Relaxed structures: Ge3Si3N8

Biaxial strain was applied to Ge3Si3N8 in the (001) plane. Positive strain is tensile. Indices refer to the conventional cell of the ordered crystal (Pm). On the hexagonal axes of the simpler crystal in which Si and Ge aren't told apart, (001) is of the type {10-10}. The atoms and the rest of the lattice relaxed, so that the only stress is the imposed one.

Ge3Si3N8 (Pm), relaxed in r2SCAN (VASP):
{"group": "Pm", "cell": {"a": 7.81, "b": 2.993, "c": 7.839, "beta": 119.87}, "sites": [["Ge", "1a", 0.7622, 0, 0.5861], ["Ge", "1b", 0.1764, 0.5, 0.7721], ["Ge", "1b", 0.5955, 0.5, 0.8302], ["N", "1a", 0.0289, 0, 0.7018], ["N", "1a", 0.297, 0, 0.3278], ["N", "1a", 0.6631, 0, 0.3211], ["N", "1a", 0.6813, 0, 0.9819], ["N", "1b", 0.3301, 0.5, 0.6569], ["N", "1b", 0.3377, 0.5, 0.0427], ["N", "1b", 0.6908, 0.5, 0.6615], ["N", "1b", 0.9708, 0.5, 0.3025], ["Si", "1a", 0.4067, 0, 0.1777], ["Si", "1a", 0.8296, 0, 0.2351], ["Si", "1b", 0.2298, 0.5, 0.4026]]}

Ge3Si3N8 (Pm), -1.6% biaxial strain in the (001) plane, relaxed in r2SCAN (VASP):
{"group": "Pm", "cell": {"a": 7.685, "b": 2.945, "c": 7.874, "beta": 119.11}, "sites": [["Ge", "1a", 0.7566, 0, 0.5785], ["Ge", "1b", 0.1747, 0.5, 0.7741], ["Ge", "1b", 0.5978, 0.5, 0.8313], ["N", "1a", 0.0249, 0, 0.7025], ["N", "1a", 0.3017, 0, 0.3323], ["N", "1a", 0.662, 0, 0.3177], ["N", "1a", 0.6875, 0, 0.9836], ["N", "1b", 0.3313, 0.5, 0.6601], ["N", "1b", 0.3342, 0.5, 0.041], ["N", "1b", 0.6822, 0.5, 0.6538], ["N", "1b", 0.9745, 0.5, 0.3052], ["Si", "1a", 0.4051, 0, 0.1766], ["Si", "1a", 0.8321, 0, 0.2341], ["Si", "1b", 0.2354, 0.5, 0.4092]]}

Ge3Si3N8 (Pm), -1.6% biaxial strain in the (001) plane, relaxed in PBE (VASP):
{"group": "Pm", "cell": {"a": 7.746, "b": 2.969, "c": 7.934, "beta": 119.08}, "sites": [["Ge", "1a", 0.756, 0, 0.5785], ["Ge", "1b", 0.174, 0.5, 0.774], ["Ge", "1b", 0.5975, 0.5, 0.8316], ["N", "1a", 0.0244, 0, 0.7038], ["N", "1a", 0.3016, 0, 0.3316], ["N", "1a", 0.6624, 0, 0.3177], ["N", "1a", 0.6886, 0, 0.9839], ["N", "1b", 0.3309, 0.5, 0.66], ["N", "1b", 0.335, 0.5, 0.0411], ["N", "1b", 0.6802, 0.5, 0.6526], ["N", "1b", 0.975, 0.5, 0.3052], ["Si", "1a", 0.4056, 0, 0.1765], ["Si", "1a", 0.8328, 0, 0.2343], ["Si", "1b", 0.236, 0.5, 0.4091]]}

Ge3Si3N8 (Pm), -0.8% biaxial strain in the (001) plane, relaxed in r2SCAN (VASP):
{"group": "Pm", "cell": {"a": 7.748, "b": 2.969, "c": 7.856, "beta": 119.48}, "sites": [["Ge", "1a", 0.7594, 0, 0.5824], ["Ge", "1b", 0.1755, 0.5, 0.7732], ["Ge", "1b", 0.5964, 0.5, 0.8307], ["N", "1a", 0.0269, 0, 0.7023], ["N", "1a", 0.2995, 0, 0.3301], ["N", "1a", 0.6627, 0, 0.3195], ["N", "1a", 0.6843, 0, 0.9827], ["N", "1b", 0.3305, 0.5, 0.6585], ["N", "1b", 0.3362, 0.5, 0.0419], ["N", "1b", 0.6863, 0.5, 0.6576], ["N", "1b", 0.9727, 0.5, 0.3037], ["Si", "1a", 0.4061, 0, 0.1772], ["Si", "1a", 0.8309, 0, 0.2345], ["Si", "1b", 0.2326, 0.5, 0.4058]]}

Ge3Si3N8 (Pm), -0.8% biaxial strain in the (001) plane, relaxed in PBE (VASP):
{"group": "Pm", "cell": {"a": 7.809, "b": 2.993, "c": 7.917, "beta": 119.48}, "sites": [["Ge", "1a", 0.7588, 0, 0.5823], ["Ge", "1b", 0.175, 0.5, 0.7728], ["Ge", "1b", 0.5964, 0.5, 0.8312], ["N", "1a", 0.0265, 0, 0.7027], ["N", "1a", 0.2992, 0, 0.3295], ["N", "1a", 0.6628, 0, 0.3194], ["N", "1a", 0.6852, 0, 0.9832], ["N", "1b", 0.3305, 0.5, 0.6584], ["N", "1b", 0.3364, 0.5, 0.0418], ["N", "1b", 0.6852, 0.5, 0.657], ["N", "1b", 0.9731, 0.5, 0.3038], ["Si", "1a", 0.4063, 0, 0.177], ["Si", "1a", 0.8314, 0, 0.235], ["Si", "1b", 0.2331, 0.5, 0.4058]]}

Ge3Si3N8 (Pm), +0.8% biaxial strain in the (001) plane, relaxed in r2SCAN (VASP):
{"group": "Pm", "cell": {"a": 7.818, "b": 3.017, "c": 7.821, "beta": 119.55}, "sites": [["Ge", "1a", 0.2348, 0, 0.8247], ["Ge", "1b", 0.4055, 0.5, 0.2351], ["Ge", "1b", 0.8227, 0.5, 0.5938], ["N", "1a", 0.3216, 0, 0.3026], ["N", "1a", 0.3363, 0, 0.6591], ["N", "1a", 0.7055, 0, 0.0308], ["N", "1a", 0.9691, 0, 0.6708], ["N", "1b", 0.031, 0.5, 0.3322], ["N", "1b", 0.305, 0.5, 0.9705], ["N", "1b", 0.6606, 0.5, 0.7041], ["N", "1b", 0.6705, 0.5, 0.3258], ["Si", "1a", 0.1716, 0, 0.4073], ["Si", "1a", 0.5926, 0, 0.7709], ["Si", "1b", 0.773, 0.5, 0.1723]]}

Ge3Si3N8 (Pm), +0.8% biaxial strain in the (001) plane, relaxed in PBE (VASP):
{"group": "Pm", "cell": {"a": 7.881, "b": 3.041, "c": 7.882, "beta": 119.55}, "sites": [["Ge", "1a", 0.2354, 0, 0.8251], ["Ge", "1b", 0.4055, 0.5, 0.2356], ["Ge", "1b", 0.8233, 0.5, 0.5942], ["N", "1a", 0.3206, 0, 0.3022], ["N", "1a", 0.3363, 0, 0.6588], ["N", "1a", 0.7056, 0, 0.0305], ["N", "1a", 0.9696, 0, 0.6713], ["N", "1b", 0.0306, 0.5, 0.3317], ["N", "1b", 0.3059, 0.5, 0.9708], ["N", "1b", 0.6605, 0.5, 0.7041], ["N", "1b", 0.6706, 0.5, 0.3259], ["Si", "1a", 0.1711, 0, 0.4072], ["Si", "1a", 0.5925, 0, 0.7706], ["Si", "1b", 0.7726, 0.5, 0.1719]]}

Ge3Si3N8 (Pm), +1.6% biaxial strain in the (001) plane, relaxed in r2SCAN (VASP):
{"group": "Pm", "cell": {"a": 7.797, "b": 3.041, "c": 7.801, "beta": 118.85}, "sites": [["Ge", "1a", 0.232, 0, 0.8256], ["Ge", "1b", 0.4065, 0.5, 0.2354], ["Ge", "1b", 0.822, 0.5, 0.5923], ["N", "1a", 0.3241, 0, 0.3042], ["N", "1a", 0.3358, 0, 0.66], ["N", "1a", 0.7079, 0, 0.0308], ["N", "1a", 0.9674, 0, 0.6691], ["N", "1b", 0.0326, 0.5, 0.3327], ["N", "1b", 0.3012, 0.5, 0.9702], ["N", "1b", 0.659, 0.5, 0.7034], ["N", "1b", 0.6712, 0.5, 0.325], ["Si", "1a", 0.1727, 0, 0.4089], ["Si", "1a", 0.5919, 0, 0.7707], ["Si", "1b", 0.7757, 0.5, 0.1718]]}

Ge3Si3N8 (Pm), +1.6% biaxial strain in the (001) plane, relaxed in PBE (VASP):
{"group": "Pm", "cell": {"a": 7.86, "b": 3.065, "c": 7.864, "beta": 118.85}, "sites": [["Ge", "1a", 0.2325, 0, 0.8259], ["Ge", "1b", 0.4063, 0.5, 0.2358], ["Ge", "1b", 0.8224, 0.5, 0.5925], ["N", "1a", 0.3232, 0, 0.3038], ["N", "1a", 0.3359, 0, 0.6598], ["N", "1a", 0.7081, 0, 0.0306], ["N", "1a", 0.9678, 0, 0.6692], ["N", "1b", 0.0323, 0.5, 0.3323], ["N", "1b", 0.3017, 0.5, 0.9705], ["N", "1b", 0.6591, 0.5, 0.7036], ["N", "1b", 0.6712, 0.5, 0.325], ["Si", "1a", 0.1723, 0, 0.4089], ["Si", "1a", 0.5919, 0, 0.7707], ["Si", "1b", 0.7754, 0.5, 0.1715]]}

Ge3Si3N8 (Pm), +1.6% biaxial strain in the (001) plane, other dimensions held, relaxed in r2SCAN (VASP):
{"group": "Pm", "cell": {"a": 7.871, "b": 3.041, "c": 7.872, "beta": 119.46}, "sites": [["Ge", "1a", 0.8236, 0, 0.2331], ["Ge", "1b", 0.2339, 0.5, 0.4058], ["Ge", "1b", 0.5939, 0.5, 0.8216], ["N", "1a", 0.0318, 0, 0.7063], ["N", "1a", 0.3025, 0, 0.3229], ["N", "1a", 0.6592, 0, 0.3362], ["N", "1a", 0.6702, 0, 0.9677], ["N", "1b", 0.3258, 0.5, 0.6707], ["N", "1b", 0.3322, 0.5, 0.0323], ["N", "1b", 0.7052, 0.5, 0.6603], ["N", "1b", 0.9691, 0.5, 0.3031], ["Si", "1a", 0.4073, 0, 0.1731], ["Si", "1a", 0.7719, 0, 0.5925], ["Si", "1b", 0.1733, 0.5, 0.7744]]}

Ge3Si3N8 (Pm), +1.6% biaxial strain in the (001) plane, other dimensions held, relaxed in PBE (VASP):
{"group": "Pm", "cell": {"a": 7.932, "b": 3.065, "c": 7.934, "beta": 119.46}, "sites": [["Ge", "1a", 0.8239, 0, 0.2335], ["Ge", "1b", 0.2342, 0.5, 0.4056], ["Ge", "1b", 0.5942, 0.5, 0.822], ["N", "1a", 0.0316, 0, 0.7065], ["N", "1a", 0.3021, 0, 0.322], ["N", "1a", 0.659, 0, 0.3363], ["N", "1a", 0.6705, 0, 0.968], ["N", "1b", 0.3258, 0.5, 0.6708], ["N", "1b", 0.3318, 0.5, 0.032], ["N", "1b", 0.7054, 0.5, 0.6603], ["N", "1b", 0.9693, 0.5, 0.3037], ["Si", "1a", 0.4073, 0, 0.1727], ["Si", "1a", 0.7718, 0, 0.5925], ["Si", "1b", 0.1731, 0.5, 0.7742]]}
